Relaxed structures: Sc4CoAl3

In Sc4CoAl3, one Co atom in 4 was replaced by Ru or Ir. All runs used one cell of 32 atoms, in which the atoms and the lattice relaxed.

Sc4CoAl3 (P4/mmm), spin-polarized, relaxed in r2SCAN (VASP):
{"group": "P4/mmm", "cell": {"a": 3.284, "c": 13.658}, "sites": [["Al", "1d", 0.5, 0.5, 0.5], ["Al", "2h", 0.5, 0.5, 0.2392], ["Co", "1c", 0.5, 0.5, 0], ["Sc", "2g", 0, 0, 0.1091], ["Sc", "2g", 0, 0, 0.3693]]}

Sc4CoAl3 (P4/mmm), spin-polarized, relaxed in PBEsol (VASP):
{"group": "P4/mmm", "cell": {"a": 3.235, "c": 13.599}, "sites": [["Al", "1d", 0.5, 0.5, 0.5], ["Al", "2h", 0.5, 0.5, 0.2378], ["Co", "1c", 0.5, 0.5, 0], ["Sc", "2g", 0, 0, 0.1071], ["Sc", "2g", 0, 0, 0.3683]]}

Sc4CoAl3 (P4/mmm), spin-polarized, relaxed in optPBE-vdW (VASP):
{"group": "P4/mmm", "cell": {"a": 3.268, "c": 13.815}, "sites": [["Al", "1d", 0.5, 0.5, 0.5], ["Al", "2h", 0.5, 0.5, 0.2384], ["Co", "1c", 0.5, 0.5, 0], ["Sc", "2g", 0, 0, 0.1076], ["Sc", "2g", 0, 0, 0.3686]]}

Ru substituting for Co in Sc4CoAl3 (P4/mmm), 1 in 4, spin-polarized, relaxed in r2SCAN (VASP):
{"group": "I4/mmm", "cell": {"a": 6.594, "c": 27.161}, "sites": [["Al", "4d", 0, 0.5, 0.25], ["Al", "4e", 0, 0, 0.1204], ["Al", "4e", 0, 0, 0.2493], ["Al", "4e", 0, 0, 0.3817], ["Al", "8g", 0, 0.5, 0.1197], ["Co", "2a", 0, 0, 0], ["Co", "4c", 0, 0.5, 0], ["Ru", "2b", 0, 0, 0.5], ["Sc", "16m", 0.2484, 0.2484, 0.3153], ["Sc", "16m", 0.249, 0.249, 0.0548]]}

Ru substituting for Co in Sc4CoAl3 (P4/mmm), 1 in 4, spin-polarized, relaxed in PBEsol (VASP):
{"group": "I4/mmm", "cell": {"a": 6.491, "c": 27.087}, "sites": [["Al", "4d", 0, 0.5, 0.25], ["Al", "4e", 0, 0, 0.1204], ["Al", "4e", 0, 0, 0.2492], ["Al", "4e", 0, 0, 0.3825], ["Al", "8g", 0, 0.5, 0.1193], ["Co", "2a", 0, 0, 0], ["Co", "4c", 0, 0.5, 0], ["Ru", "2b", 0, 0, 0.5], ["Sc", "16m", 0.2476, 0.2476, 0.0541], ["Sc", "16m", 0.2482, 0.2482, 0.3157]]}

Ru substituting for Co in Sc4CoAl3 (P4/mmm), 1 in 4, spin-polarized, relaxed in optPBE-vdW (VASP):
{"group": "I4/mmm", "cell": {"a": 6.569, "c": 27.441}, "sites": [["Al", "4d", 0, 0.5, 0.25], ["Al", "4e", 0, 0, 0.118], ["Al", "4e", 0, 0, 0.2506], ["Al", "4e", 0, 0, 0.3795], ["Al", "8g", 0, 0.5, 0.1195], ["Co", "2b", 0, 0, 0.5], ["Co", "4c", 0, 0.5, 0], ["Ru", "2a", 0, 0, 0], ["Sc", "16m", 0.248, 0.248, 0.4456], ["Sc", "16m", 0.2483, 0.2483, 0.1844]]}

Ir substituting for Co in Sc4CoAl3 (P4/mmm), 1 in 4, spin-polarized, relaxed in r2SCAN (VASP):
{"group": "I4/mmm", "cell": {"a": 6.607, "c": 27.056}, "sites": [["Al", "4d", 0, 0.5, 0.25], ["Al", "4e", 0, 0, 0.1207], ["Al", "4e", 0, 0, 0.2496], ["Al", "4e", 0, 0, 0.3803], ["Al", "8g", 0, 0.5, 0.12], ["Co", "2a", 0, 0, 0], ["Co", "4c", 0, 0.5, 0], ["Ir", "2b", 0, 0, 0.5], ["Sc", "16m", 0.2485, 0.2485, 0.0555], ["Sc", "16m", 0.249, 0.249, 0.3152]]}

Ir substituting for Co in Sc4CoAl3 (P4/mmm), 1 in 4, spin-polarized, relaxed in PBEsol (VASP):
{"group": "I4/mmm", "cell": {"a": 6.516, "c": 26.925}, "sites": [["Al", "4d", 0, 0.5, 0.25], ["Al", "4e", 0, 0, 0.1187], ["Al", "4e", 0, 0, 0.2506], ["Al", "4e", 0, 0, 0.3794], ["Al", "8g", 0, 0.5, 0.1195], ["Co", "2b", 0, 0, 0.5], ["Co", "4c", 0, 0.5, 0], ["Ir", "2a", 0, 0, 0], ["Sc", "16m", 0.2472, 0.2472, 0.4453], ["Sc", "16m", 0.2486, 0.2486, 0.1845]]}

Ir substituting for Co in Sc4CoAl3 (P4/mmm), 1 in 4, spin-polarized, relaxed in optPBE-vdW (VASP):
{"group": "I4/mmm", "cell": {"a": 6.588, "c": 27.315}, "sites": [["Al", "4d", 0, 0.5, 0.25], ["Al", "4e", 0, 0, 0.1207], ["Al", "4e", 0, 0, 0.2497], ["Al", "4e", 0, 0, 0.3806], ["Al", "8g", 0, 0.5, 0.1197], ["Co", "2a", 0, 0, 0], ["Co", "4c", 0, 0.5, 0], ["Ir", "2b", 0, 0, 0.5], ["Sc", "16m", 0.2475, 0.2475, 0.0549], ["Sc", "16m", 0.2491, 0.2491, 0.3154]]}
